Crystal record: Ag2TeI6 (P-31m)

The starting structure is a calculated one, made by putting other elements into a structure from the Materials Project or the Crystallography Open Database and relaxing it with the learned potential PET-OMat.

Method
VASP relaxed the cell in HSE06+D3, with PBE PAW potentials (Ag, Te_GW, I_GW), a 450 eV cutoff, Gaussian smearing of 0.02 eV, 25% exact exchange screened at 0.2 1/Å, Pulay mixing, and energies, forces and stresses corrected to twice the k-points along each axis by r2SCAN's change. That geometry also served for G0W0@r2SCAN (VASP). A copy was also relaxed with r2SCAN+D3(BJ) (our DFT code).

Computing times, on virtual CPUs of a shared AMD EPYC server
Method | k-points | One run
HSE06+D3 (VASP) | 3×3×3 | not given
r2SCAN+D3(BJ) (our DFT code) | 4×4×4 | 50 s on 1 CPU
r2SCAN (our DFT code) | 4×4×4 | 45 s on 1 CPU
MGGAC (VASP) | 4×4×4 | not given
HISS+SOC (our DFT code) | 2×2×2 | 84 s on 4 CPUs
G0W0@r2SCAN (VASP) | 3×3×3 | not given
One run is the wall time to compute the 9-atom cell from scratch, at fixed geometry with those k-points, plus any analysis of its bands, orbitals and charges, which differs between methods. Semilocal runs correct the energies, forces and stresses of HSE06+D3 (VASP) for a coarse k-mesh, and a single run's time leaves them out.

The G0W0@r2SCAN k-mesh misses a band edge, which was reached by a step of 0.17 eV along the r2SCAN+D3(BJ) bands. Spin-orbit coupling is left out of the properties listed below, though the crystal holds I and Te. The formation energy's elemental references include the I2 molecule. HSE06+D3 (VASP): In tests on layered crystals, this functional mostly had a layer's own lattice within 1%, but put the layers 2 to 3% too far apart. The HSE06+D3 k-mesh is coarse, which can put its gap about 0.05 eV off.

Properties
Band gap (eV): HSE06+D3 gives 2.11, G0W0@r2SCAN gives 2.36, r2SCAN+D3(BJ) gives 1.26
Formation energy (eV/atom): r2SCAN+D3(BJ) gives −0.437
Volume per atom (Å³): HSE06+D3 gives 37.58, r2SCAN+D3(BJ) gives 36.24

In HSE06+D3 the gap is nearly direct.

Stability
At 0 K, rVV10 in our DFT code finds no imaginary vibration at the zone centre, though the machine-learned potential PET-OMat-S+D3(BJ) finds almost no stiffness against one strain.

Structure
The crystal is trigonal (P-31m). Its primitive cell in extended XYZ format, in Å:
9
Lattice="7.436 0 0 -3.718 6.4398 0 0 0 7.0638" pbc="T T T"
Ag 0 4.293 0
Ag 3.718 2.147 0
Te 0 0 0
I 2.385 0 1.719
I 5.051 0 5.345
I -1.193 2.066 1.719
I -2.525 4.374 5.345
I 2.525 4.374 1.719
I 1.193 2.066 5.345